Relaxed structures: TiNbCAs

In TiNbCAs, every Nb atom was replaced by Mo, Hf or W. Each began in the structure of TiNbCAs, and the atoms and the lattice relaxed within its symmetry.

TiNbCAs (P63mc), relaxed in LDA (Quantum ESPRESSO):
{"group": "P6_3mc", "cell": {"a": 3.219, "c": 11.762}, "sites": [["As", "2b", "1/3", "2/3", 0.6522], ["C", "2a", 0, 0, 0.4093], ["Nb", "2b", "1/3", "2/3", 0.309], ["Ti", "2b", "1/3", "2/3", 0.0003]]}

TiNbCAs (P63mc), relaxed in r2SCAN+SOC (our DFT code):
{"group": "P6_3mc", "cell": {"a": 3.277, "c": 11.847}, "sites": [["As", "2b", "1/3", "2/3", 0.6529], ["C", "2a", 0, 0, 0.409], ["Nb", "2b", "1/3", "2/3", 0.3085], ["Ti", "2b", "1/3", "2/3", 0.0005]]}

TiNbCAs (P63mc), relaxed in r2SCAN-L (VASP):
{"group": "P6_3mc", "cell": {"a": 3.283, "c": 11.87}, "sites": [["As", "2b", "1/3", "2/3", 0.6529], ["C", "2a", 0, 0, 0.4092], ["Nb", "2b", "1/3", "2/3", 0.3086], ["Ti", "2b", "1/3", "2/3", 0.0003]]}

TiNbCAs (P63mc), relaxed in HSE06 (our DFT code):
{"group": "P6_3mc", "cell": {"a": 3.253, "c": 11.802}, "sites": [["As", "2b", "1/3", "2/3", 0.653], ["C", "2a", 0, 0, 0.4093], ["Nb", "2b", "1/3", "2/3", 0.3085], ["Ti", "2b", "1/3", "2/3", 0.0001]]}

TiNbCAs (P63mc), relaxed in HSE12+SOC (our DFT code):
{"group": "P6_3mc", "cell": {"a": 3.249, "c": 11.773}, "sites": [["As", "2b", "1/3", "2/3", 0.6529], ["C", "2a", 0, 0, 0.4095], ["Nb", "2b", "1/3", "2/3", 0.3084], ["Ti", "2b", "1/3", "2/3", 0.0001]]}

TiMoCAs (P63mc), relaxed in PBEsol (our DFT code):
{"group": "P6_3mc", "cell": {"a": 3.177, "c": 11.791}, "sites": [["As", "2b", "1/3", "2/3", 0.6557], ["C", "2a", 0, 0, 0.4062], ["Mo", "2b", "1/3", "2/3", 0.3116], ["Ti", "2b", "1/3", "2/3", 0.9973]]}

TiMoCAs (P63mc), relaxed in r2SCAN+SOC (our DFT code):
{"group": "P6_3mc", "cell": {"a": 3.222, "c": 11.736}, "sites": [["As", "2b", "1/3", "2/3", 0.6559], ["C", "2a", 0, 0, 0.4063], ["Mo", "2b", "1/3", "2/3", 0.3113], ["Ti", "2b", "1/3", "2/3", 0.9974]]}

TiMoCAs (P63mc), relaxed in r2SCAN-L (VASP):
{"group": "P6_3mc", "cell": {"a": 3.234, "c": 11.755}, "sites": [["As", "2b", "1/3", "2/3", 0.6555], ["C", "2a", 0, 0, 0.4067], ["Mo", "2b", "1/3", "2/3", 0.3113], ["Ti", "2b", "1/3", "2/3", 0.9974]]}

TiMoCAs (P63mc), relaxed in HSE06 (our DFT code):
{"group": "P6_3mc", "cell": {"a": 3.192, "c": 11.703}, "sites": [["As", "2b", "1/3", "2/3", 0.6558], ["C", "2a", 0, 0, 0.4066], ["Mo", "2b", "1/3", "2/3", 0.311], ["Ti", "2b", "1/3", "2/3", 0.9974]]}

TiMoCAs (P63mc), relaxed in HSE12+SOC (our DFT code):
{"group": "P6_3mc", "cell": {"a": 3.188, "c": 11.667}, "sites": [["As", "2b", "1/3", "2/3", 0.6557], ["C", "2a", 0, 0, 0.4069], ["Mo", "2b", "1/3", "2/3", 0.3108], ["Ti", "2b", "1/3", "2/3", 0.9975]]}

TiHfCAs (P63mc), relaxed in PBEsol (our DFT code):
{"group": "P6_3mc", "cell": {"a": 3.276, "c": 12.219}, "sites": [["As", "2b", "1/3", "2/3", 0.6483], ["C", "2a", 0, 0, 0.4113], ["Hf", "2b", "1/3", "2/3", 0.3095], ["Ti", "2b", "1/3", "2/3", 0.0018]]}

TiHfCAs (P63mc), relaxed in r2SCAN+SOC (our DFT code):
{"group": "P6_3mc", "cell": {"a": 3.342, "c": 12.048}, "sites": [["As", "2b", "1/3", "2/3", 0.6486], ["C", "2a", 0, 0, 0.41], ["Hf", "2b", "1/3", "2/3", 0.3079], ["Ti", "2b", "1/3", "2/3", 0.0044]]}

TiHfCAs (P63mc), relaxed in r2SCAN-L (VASP):
{"group": "P6_3mc", "cell": {"a": 3.35, "c": 12.054}, "sites": [["As", "2b", "1/3", "2/3", 0.6485], ["C", "2a", 0, 0, 0.4099], ["Hf", "2b", "1/3", "2/3", 0.3081], ["Ti", "2b", "1/3", "2/3", 0.0044]]}

TiHfCAs (P63mc), relaxed in HSE06 (our DFT code):
{"group": "P6_3mc", "cell": {"a": 3.328, "c": 12.048}, "sites": [["As", "2b", "1/3", "2/3", 0.6476], ["C", "2a", 0, 0, 0.4114], ["Hf", "2b", "1/3", "2/3", 0.3077], ["Ti", "2b", "1/3", "2/3", 0.0042]]}

TiHfCAs (P63mc), relaxed in HSE12+SOC (our DFT code):
{"group": "P6_3mc", "cell": {"a": 3.329, "c": 11.998}, "sites": [["As", "2b", "1/3", "2/3", 0.6475], ["C", "2a", 0, 0, 0.4114], ["Hf", "2b", "1/3", "2/3", 0.3073], ["Ti", "2b", "1/3", "2/3", 0.0047]]}

TiWCAs (P63mc), relaxed in PBEsol (our DFT code):
{"group": "P6_3mc", "cell": {"a": 3.195, "c": 11.711}, "sites": [["As", "2b", "1/3", "2/3", 0.6557], ["C", "2a", 0, 0, 0.4057], ["Ti", "2b", "1/3", "2/3", 0.9974], ["W", "2b", "1/3", "2/3", 0.3121]]}

TiWCAs (P63mc), relaxed in LDA (Quantum ESPRESSO):
{"group": "P6_3mc", "cell": {"a": 3.179, "c": 11.627}, "sites": [["As", "2b", "1/3", "2/3", 0.6551], ["C", "2a", 0, 0, 0.406], ["Ti", "2b", "1/3", "2/3", 0.9976], ["W", "2b", "1/3", "2/3", 0.3121]]}

TiWCAs (P63mc), relaxed in r2SCAN+SOC (our DFT code):
{"group": "P6_3mc", "cell": {"a": 3.234, "c": 11.67}, "sites": [["As", "2b", "1/3", "2/3", 0.6563], ["C", "2a", 0, 0, 0.4052], ["Ti", "2b", "1/3", "2/3", 0.9973], ["W", "2b", "1/3", "2/3", 0.3121]]}

TiWCAs (P63mc), relaxed in r2SCAN-L (VASP):
{"group": "P6_3mc", "cell": {"a": 3.249, "c": 11.691}, "sites": [["As", "2b", "1/3", "2/3", 0.656], ["C", "2a", 0, 0, 0.4056], ["Ti", "2b", "1/3", "2/3", 0.9972], ["W", "2b", "1/3", "2/3", 0.3121]]}

TiWCAs (P63mc), relaxed in HSE06 (our DFT code):
{"group": "P6_3mc", "cell": {"a": 3.21, "c": 11.641}, "sites": [["As", "2b", "1/3", "2/3", 0.6559], ["C", "2a", 0, 0, 0.4061], ["Ti", "2b", "1/3", "2/3", 0.9973], ["W", "2b", "1/3", "2/3", 0.3117]]}

TiWCAs (P63mc), relaxed in HSE12+SOC (our DFT code):
{"group": "P6_3mc", "cell": {"a": 3.206, "c": 11.618}, "sites": [["As", "2b", "1/3", "2/3", 0.6557], ["C", "2a", 0, 0, 0.4063], ["Ti", "2b", "1/3", "2/3", 0.9973], ["W", "2b", "1/3", "2/3", 0.3116]]}

TiHfCAs (P63mc), held on the lattice of TiNbCAs, relaxed in r2SCAN (our DFT code):
{"group": "P6_3mc", "cell": {"a": 3.277, "c": 11.847}, "sites": [["As", "2b", "1/3", "2/3", 0.6482], ["C", "2a", 0, 0, 0.411], ["Hf", "2b", "1/3", "2/3", 0.3072], ["Ti", "2b", "1/3", "2/3", 0.0046]]}

TiHfCAs (P63mc), held on the lattice of TiNbCAs, relaxed in PBEsol (our DFT code):
{"group": "P6_3mc", "cell": {"a": 3.238, "c": 11.836}, "sites": [["As", "2b", "1/3", "2/3", 0.6479], ["C", "2a", 0, 0, 0.4118], ["Hf", "2b", "1/3", "2/3", 0.3081], ["Ti", "2b", "1/3", "2/3", 0.0031]]}

TiHfCAs (P63mc), held on the lattice of TiNbCAs, relaxed in r2SCAN+SOC (our DFT code):
{"group": "P6_3mc", "cell": {"a": 3.277, "c": 11.847}, "sites": [["As", "2b", "1/3", "2/3", 0.6483], ["C", "2a", 0, 0, 0.4109], ["Hf", "2b", "1/3", "2/3", 0.3072], ["Ti", "2b", "1/3", "2/3", 0.0045]]}

TiHfCAs (P63mc), held on the lattice of TiNbCAs, relaxed in r2SCAN-L (VASP):
{"group": "P6_3mc", "cell": {"a": 3.283, "c": 11.87}, "sites": [["As", "2b", "1/3", "2/3", 0.6481], ["C", "2a", 0, 0, 0.4109], ["Hf", "2b", "1/3", "2/3", 0.3074], ["Ti", "2b", "1/3", "2/3", 0.0045]]}

TiHfCAs (P63mc), held on the lattice of TiNbCAs, relaxed in HSE06 (our DFT code):
{"group": "P6_3mc", "cell": {"a": 3.253, "c": 11.801}, "sites": [["As", "2b", "1/3", "2/3", 0.6473], ["C", "2a", 0, 0, 0.4122], ["Hf", "2b", "1/3", "2/3", 0.307], ["Ti", "2b", "1/3", "2/3", 0.0044]]}

TiHfCAs (P63mc), held on the lattice of TiNbCAs, relaxed in HSE12+SOC (our DFT code):
{"group": "P6_3mc", "cell": {"a": 3.249, "c": 11.772}, "sites": [["As", "2b", "1/3", "2/3", 0.6472], ["C", "2a", 0, 0, 0.4123], ["Hf", "2b", "1/3", "2/3", 0.3067], ["Ti", "2b", "1/3", "2/3", 0.0047]]}
